Relaxed structures: CaP4

One point defect at a time was put into CaP4: P vacancy (4-fold site); P vacancy (3-fold site). The perfect cell has 30 atoms. Its lattice was held, and the atoms relaxed.

A neutral P vacancy (4-fold site) in CaP4 (P21/c), 30-atom cell, spin-polarized, relaxed in HSE06:
29
Lattice="5.7349 -5.2318 0.0176 -4.6752 0 -7.7355 6.7946 5.2318 -7.7003" pbc="T T T"
P 4.384 2.112 -14.627
P 5.995 1.116 -13.528
P 3.523 3.681 -13.407
P 5.141 -0.503 -12.351
Ca 1.557 2.505 -11.624
P 3.864 0.485 -10.762
P 9.573 0.519 -10.78
P 5.458 1.611 -9.752
P -0.227 1.413 -9.651
P 3.058 -1.125 -9.55
P 8.659 -1.071 -9.617
P 4.659 -2.188 -8.469
P 4.532 3.153 -8.536
Ca 6.759 0.045 -7.701
Ca 6.758 5.151 -7.697
Ca 1.297 -0.062 -7.533
P 3.316 -3.209 -7.027
P 3.251 2.162 -6.95
P 4.712 0.95 -5.852
P -0.865 1.09 -5.9
P 8.182 -1.464 -5.712
P -1.664 -0.505 -4.653
P 3.596 -0.535 -4.707
Ca 0.67 -2.532 -3.907
Ca 6.073 -2.352 -3.889
P 2.726 0.593 -2.985
P 4.389 -3.716 -1.975
P 1.932 -1.07 -1.803
P 3.553 -2.109 -0.763

A neutral P vacancy (4-fold site) in CaP4 (P21/c), 30-atom cell, spin-polarized, relaxed in PBEsol:
29
Lattice="5.7009 -5.1567 -0.0009 -4.6226 0 -7.6776 6.7791 5.1567 -7.6793" pbc="T T T"
Ca 2.164 5.131 -15.32
P 4.402 2.045 -14.56
P 6.038 1.093 -13.453
P 3.521 3.582 -13.314
P 5.171 -0.524 -12.28
Ca 1.548 2.414 -11.577
P 9.538 0.532 -10.774
P 3.865 0.508 -10.738
P 5.487 1.643 -9.762
P 8.606 -1.053 -9.615
P 3.053 -1.099 -9.522
P -0.156 1.344 -9.543
P 4.547 3.15 -8.507
P -1.056 -2.062 -8.417
P 4.665 -2.14 -8.426
Ca 6.738 0.057 -7.713
Ca 1.383 -0.156 -7.398
P 3.279 -3.045 -6.957
P 3.214 2.131 -6.966
P 4.657 0.86 -5.89
P -0.851 1.056 -5.912
P 8.132 -1.436 -5.71
P 3.523 -0.573 -4.699
P -1.619 -0.515 -4.628
Ca 0.737 -2.448 -3.92
Ca 6.041 -2.329 -3.913
P 2.714 0.615 -2.951
P 4.39 -3.657 -1.985
P 1.917 -1.039 -1.754

A neutral P vacancy (4-fold site) in CaP4 (P21/c), 30-atom cell, spin-polarized, relaxed in r2SCAN:
29
Lattice="5.7208 -5.2391 -0.0143 -4.6207 0 -7.722 6.8209 5.2391 -7.7506" pbc="T T T"
P 4.45 2.104 -14.673
P 6.067 1.095 -13.579
P 3.583 3.659 -13.441
P 5.204 -0.513 -12.393
Ca 1.61 2.499 -11.656
P 9.606 0.529 -10.857
P 3.912 0.491 -10.804
P 5.51 1.645 -9.809
P 8.681 -1.05 -9.686
P -0.157 1.415 -9.658
P 3.101 -1.111 -9.584
P 4.576 3.17 -8.576
P 4.703 -2.194 -8.506
P -1.065 -2.108 -8.497
Ca 6.779 0.044 -7.759
Ca 6.797 5.174 -7.739
Ca 1.369 -0.091 -7.517
P 3.342 -3.199 -7.06
P 3.27 2.168 -6.993
P 4.717 0.913 -5.902
P -0.827 1.073 -5.912
P 8.185 -1.483 -5.767
P -1.627 -0.509 -4.651
P 3.581 -0.544 -4.74
Ca 0.701 -2.522 -3.926
Ca 6.072 -2.351 -3.939
P 2.727 0.598 -3.002
P 4.4 -3.699 -2.003
P 1.928 -1.053 -1.804

A neutral P vacancy (3-fold site) in CaP4 (P21/c), 30-atom cell, spin-polarized, relaxed in HSE06:
29
Lattice="5.7349 -5.2318 0.0176 -4.6752 0 -7.7355 6.7946 5.2318 -7.7003" pbc="T T T"
P 3.567 3.811 -13.553
P 5.88 1.074 -13.54
P 5.054 -0.495 -12.296
Ca 1.755 2.855 -11.466
P 3.78 0.566 -10.762
P -0.265 1.578 -9.71
P 2.927 -1.083 -9.627
P 5.395 1.548 -9.635
P 9.102 -0.629 -9.455
P 4.558 -2.051 -8.55
P 4.617 3.152 -8.373
Ca 1.018 -0.104 -7.724
Ca 6.81 -0.045 -7.652
P 3.264 -3.039 -6.984
P 8.919 2.047 -6.895
P 3.318 2.098 -6.826
P -0.808 1.222 -5.998
P 2.494 -1.49 -5.677
P 4.978 1.156 -5.724
P 8.118 -1.612 -5.572
P -1.356 -0.639 -5.136
P 4.125 -0.497 -4.584
Ca 0.5 -2.561 -3.856
Ca 6.141 -2.821 -3.691
P 2.812 0.475 -3.015
P 3.738 -4.201 -2.131
P 1.912 -1.091 -1.82
P 3.396 -2.415 -0.856
Ca 5.63 -5.174 -0.075

A neutral P vacancy (3-fold site) in CaP4 (P21/c), 30-atom cell, spin-polarized, relaxed in PBEsol:
29
Lattice="5.7009 -5.1567 -0.0009 -4.6226 0 -7.6776 6.7791 5.1567 -7.6793" pbc="T T T"
P 5.912 1.072 -13.5
P 3.555 3.81 -13.459
P 5.082 -0.502 -12.25
Ca 1.785 2.833 -11.412
P 3.778 0.574 -10.745
P -0.183 1.573 -9.658
P 2.926 -1.095 -9.631
P 5.412 1.504 -9.6
P 9.058 -0.637 -9.423
P 4.576 -1.994 -8.517
P 4.641 3.098 -8.317
Ca 1.066 -0.16 -7.714
Ca 6.808 -0.06 -7.623
P 3.252 -3.021 -6.983
P 8.895 2.062 -6.892
P 3.313 2.021 -6.801
P -0.756 1.132 -6.039
P 5.004 1.122 -5.706
P 8.07 -1.625 -5.552
P 2.491 -1.509 -5.623
P -1.481 -0.475 -4.824
P 4.15 -0.524 -4.552
Ca 0.49 -2.495 -3.812
Ca 6.093 -2.834 -3.721
P 2.817 0.504 -3.026
P 3.693 -4.171 -2.242
P 1.914 -1.031 -1.799
P 3.415 -2.363 -0.884
Ca 5.586 -5.055 -0.118

A neutral P vacancy (3-fold site) in CaP4 (P21/c), 30-atom cell, spin-polarized, relaxed in r2SCAN:
29
Lattice="5.7208 -5.2391 -0.0143 -4.6207 0 -7.722 6.8209 5.2391 -7.7506" pbc="T T T"
P 5.938 1.073 -13.596
P 3.639 3.834 -13.585
P 5.119 -0.496 -12.346
Ca 1.827 2.861 -11.497
P 3.832 0.572 -10.806
P 2.966 -1.065 -9.657
P -0.191 1.609 -9.724
P 5.448 1.575 -9.684
P 9.096 -0.625 -9.518
P 4.598 -2.048 -8.581
P 4.65 3.162 -8.415
Ca 1.039 -0.129 -7.747
Ca 6.824 -0.058 -7.698
P 3.295 -3.054 -7.008
P 8.911 2.065 -6.953
P 3.341 2.093 -6.858
P -0.754 1.201 -5.998
P 5.011 1.143 -5.76
P 2.522 -1.507 -5.698
P 8.125 -1.638 -5.621
P -1.274 -0.674 -5.132
P 4.154 -0.499 -4.606
Ca 0.634 -2.674 -3.832
Ca 6.147 -2.831 -3.726
P 2.826 0.5 -3.041
P 3.648 -4.175 -2.214
P 1.901 -1.035 -1.827
P 3.37 -2.399 -0.876
Ca 5.581 -5.156 -0.127
